Relaxed structures: CdZnTe2

Films of CdZnTe2 with (010) faces were cut to different thicknesses. Each has the bulk's composition, and bare surfaces. Indices refer to the conventional cell of the ordered crystal (Cm). On the cubic axes of the simpler crystal in which Cd and Zn aren't told apart, (010) is of the type {110}. The in-plane lattice was held at the bulk's, and all atoms relaxed.

CdZnTe2 (Cm), relaxed in r2SCAN:
{"group": "Cm", "cell": {"a": 14.824, "b": 4.462, "c": 7.791, "beta": 99.76}, "sites": [["Cd", "2a", 0.0022, 0.5, 0.5045], ["Cd", "2a", 0.247, 0.5, 0.2424], ["Te", "2a", 0.0532, 0.5, 0.1703], ["Te", "2a", 0.0715, 0, 0.7068], ["Te", "2a", 0.3087, 0, 0.4508], ["Te", "2a", 0.3163, 0.5, 0.9247], ["Zn", "2a", 0.253, 0, 0.7559], ["Zn", "2a", 0.4981, 0.5, 0.9947]]}

The (010) surface of CdZnTe2 (Cm), 4.4 Å film, relaxed in r2SCAN:
16
Lattice="7.7907 0.0034 0 -2.5182 14.6087 0 0 0 15.212" pbc="T T F"
Te 3.599 2.734 6.162
Te 3.88 13.636 6.155
Te 1.033 6.182 6.375
Te -1.328 9.785 6.372
Cd 4.063 0.172 7.158
Zn 1.48 3.768 7.249
Cd 4.183 11.113 7.299
Zn -1.034 7.404 7.385
Zn 0.225 0.099 7.827
Cd 5.443 3.809 7.913
Zn 0.221 11.073 7.963
Cd 2.804 7.476 8.054
Te -0.069 2.48 8.84
Te -0.226 13.486 8.837
Te 2.339 10.038 9.05
Te 5.139 6.332 9.057

The (010) surface of CdZnTe2 (Cm), 4.4 Å film, relaxed in PBEsol:
16
Lattice="7.7134 0 0 -2.4994 14.4753 0 0 0 15.212" pbc="T T F"
Te 3.568 2.707 6.159
Te 3.832 13.503 6.154
Te 1.028 6.132 6.366
Te -1.321 9.699 6.363
Cd 4.021 0.168 7.159
Zn 1.463 3.735 7.252
Cd 4.134 11.004 7.299
Zn -1.029 7.335 7.385
Zn 0.22 0.097 7.827
Cd 5.383 3.766 7.913
Zn 0.213 10.973 7.959
Cd 2.771 7.405 8.053
Te -0.071 2.461 8.849
Te -0.221 13.37 8.846
Te 5.082 6.266 9.058
Te 2.318 9.944 9.053

The (010) surface of CdZnTe2 (Cm), 6.6 Å film, relaxed in r2SCAN:
24
Lattice="7.7907 0.0034 0 -2.5182 14.6087 0 0 0 17.4239" pbc="T T F"
Te 3.725 2.827 6.247
Te 1.191 6.261 6.273
Te -1.088 9.936 6.374
Te 4.072 13.824 6.352
Cd 4.047 0.162 6.933
Cd 4.256 11.12 6.93
Zn 1.455 3.795 7.008
Zn -0.986 7.432 7.015
Te -0.094 2.574 8.712
Cd 4.969 3.517 8.712
Te 5.143 6.375 8.712
Cd 2.367 7.131 8.712
Te 2.424 9.983 8.712
Zn -0.143 10.761 8.712
Te -0.197 13.465 8.712
Zn 5.092 14.472 8.712
Zn 1.455 3.795 10.416
Zn -0.986 7.432 10.409
Cd 4.047 0.162 10.491
Cd 4.256 11.12 10.494
Te -1.088 9.936 11.049
Te 4.072 13.824 11.072
Te 3.725 2.827 11.177
Te 1.191 6.261 11.151

The (010) surface of CdZnTe2 (Cm), 6.6 Å film, relaxed in PBEsol:
24
Lattice="7.7134 0 0 -2.4994 14.4753 0 0 0 17.4239" pbc="T T F"
Te 3.697 2.804 6.259
Te 1.187 6.21 6.285
Te -1.076 9.853 6.383
Te 4.033 13.697 6.36
Cd 4.014 0.163 6.96
Zn 1.439 3.759 7.032
Zn -0.982 7.365 7.038
Cd 4.211 11.017 6.959
Te -0.109 2.539 8.712
Cd 4.908 3.471 8.712
Te 5.073 6.3 8.712
Cd 2.33 7.06 8.712
Te 2.387 9.884 8.712
Zn -0.158 10.663 8.712
Te -0.205 13.341 8.712
Zn 5.027 14.328 8.712
Zn 1.439 3.759 10.392
Zn -0.982 7.365 10.386
Cd 4.014 0.163 10.463
Cd 4.211 11.017 10.465
Te -1.076 9.853 11.041
Te 1.187 6.21 11.139
Te 4.033 13.697 11.064
Te 3.697 2.804 11.165

The (010) surface of CdZnTe2 (Cm), 8.8 Å film, relaxed in r2SCAN:
32
Lattice="7.7907 0.0034 0 -2.5182 14.6087 0 0 0 19.6359" pbc="T T F"
Te 3.735 2.835 6.161
Te 1.153 6.246 6.226
Te -1.12 9.925 6.345
Te 4.089 13.827 6.284
Cd 4.121 0.218 7.016
Zn 1.526 3.824 7.076
Zn -0.956 7.459 7.121
Cd 4.286 11.168 7.056
Cd 5.113 3.589 8.489
Cd 2.462 7.182 8.527
Zn 5.198 14.548 8.543
Zn -0.087 10.83 8.577
Te -0.136 13.506 8.74
Te -0.001 2.612 8.791
Te 5.202 6.418 8.839
Te 2.442 10.013 8.786
Te -1.26 9.916 10.845
Te 3.943 13.722 10.797
Te 3.701 2.709 10.85
Te 1.123 6.202 10.896
Zn 1.172 3.525 11.059
Zn 6.457 7.243 11.093
Cd 3.853 10.894 11.147
Cd 1.203 14.486 11.109
Zn 0.303 0.154 12.515
Cd 5.546 3.864 12.58
Cd 2.862 7.523 12.62
Zn 0.267 11.128 12.56
Te 0.139 2.621 13.291
Te 5.348 6.523 13.352
Te -0.106 13.551 13.41
Te 2.476 10.139 13.475

The (010) surface of CdZnTe2 (Cm), 8.8 Å film, relaxed in PBEsol:
32
Lattice="7.7134 0 0 -2.4994 14.4753 0 0 0 19.6359" pbc="T T F"
Te 3.709 2.808 6.186
Te 1.152 6.195 6.242
Te 4.043 13.698 6.303
Te -1.112 9.842 6.354
Cd 4.083 0.216 7.054
Zn 1.513 3.79 7.109
Zn -0.947 7.393 7.146
Cd 4.239 11.063 7.088
Cd 5.058 3.548 8.506
Cd 2.434 7.114 8.535
Zn -0.098 10.732 8.581
Zn 5.133 14.408 8.555
Te -0.008 2.585 8.812
Te 2.409 9.916 8.799
Te -0.144 13.383 8.762
Te 5.141 6.349 8.851
Te 3.659 2.679 10.837
Te -1.258 9.823 10.824
Te 3.891 13.587 10.785
Te 1.106 6.146 10.874
Zn 1.152 3.494 11.055
Zn 6.382 7.171 11.081
Cd 3.809 10.786 11.13
Cd 1.184 14.351 11.101
Zn 0.303 0.155 12.49
Cd 5.489 3.825 12.548
Zn 0.263 11.027 12.527
Cd 2.833 7.454 12.582
Te 0.138 2.604 13.282
Te 5.292 6.46 13.333
Te -0.097 13.433 13.394
Te 2.459 10.046 13.45

The (010) surface of CdZnTe2 (Cm), 11.1 Å film, relaxed in r2SCAN:
40
Lattice="7.7907 0.0034 0 -2.5182 14.6087 0 0 0 21.8479" pbc="T T F"
Te 3.765 2.865 6.187
Te 1.198 6.264 6.221
Te 4.124 13.876 6.337
Te -1.065 9.953 6.363
Cd 4.127 0.236 6.978
Cd 4.328 11.195 6.98
Zn 1.534 3.835 7.051
Zn -0.925 7.469 7.067
Cd 5.1 3.592 8.563
Cd 2.471 7.19 8.559
Zn -0.067 10.829 8.636
Zn 5.195 14.554 8.642
Te -0.007 2.62 8.749
Te 2.467 10.024 8.671
Te -0.138 13.504 8.672
Te 5.212 6.427 8.756
Te 3.715 2.741 10.924
Zn 1.184 3.574 10.924
Te 1.16 6.237 10.924
Zn 6.493 7.269 10.924
Te -1.18 9.938 10.924
Cd 3.93 10.908 10.924
Te 4.007 13.76 10.924
Cd 1.255 14.507 10.924
Te -0.007 2.62 13.099
Te 5.212 6.427 13.092
Te 2.467 10.024 13.177
Zn -0.067 10.829 13.212
Te -0.138 13.504 13.176
Zn 5.195 14.554 13.206
Cd 5.1 3.592 13.285
Cd 2.471 7.19 13.289
Zn 1.534 3.835 14.797
Zn -0.925 7.469 14.781
Cd 4.127 0.236 14.87
Cd 4.328 11.195 14.868
Te -1.065 9.953 15.485
Te 4.124 13.876 15.511
Te 1.198 6.264 15.627
Te 3.765 2.865 15.661

The (010) surface of CdZnTe2 (Cm), 11.1 Å film, relaxed in PBEsol:
40
Lattice="7.7134 0 0 -2.4994 14.4753 0 0 0 21.8479" pbc="T T F"
Te 3.738 2.838 6.218
Te 1.197 6.213 6.249
Te -1.052 9.871 6.389
Te 4.083 13.748 6.366
Cd 4.092 0.234 7.023
Cd 4.282 11.09 7.025
Zn 1.519 3.8 7.089
Zn -0.917 7.403 7.103
Cd 5.042 3.55 8.585
Cd 2.441 7.12 8.58
Te 2.434 9.926 8.695
Zn -0.076 10.731 8.657
Te -0.143 13.381 8.698
Zn 5.132 14.414 8.664
Te -0.018 2.593 8.771
Te 5.15 6.357 8.776
Te 3.676 2.715 10.924
Zn 1.167 3.544 10.924
Te 1.146 6.183 10.924
Zn 6.42 7.198 10.924
Te -1.176 9.848 10.924
Cd 3.885 10.804 10.924
Te 3.958 13.627 10.924
Cd 1.239 14.378 10.924
Te -0.018 2.593 13.077
Te 5.15 6.357 13.072
Te 2.434 9.926 13.153
Zn -0.076 10.731 13.19
Te -0.143 13.381 13.15
Zn 5.132 14.414 13.184
Cd 5.042 3.55 13.263
Cd 2.441 7.12 13.268
Zn -0.917 7.403 14.745
Cd 4.092 0.234 14.825
Zn 1.519 3.8 14.758
Cd 4.282 11.09 14.823
Te -1.052 9.871 15.459
Te 4.083 13.748 15.482
Te 3.738 2.838 15.63
Te 1.197 6.213 15.599
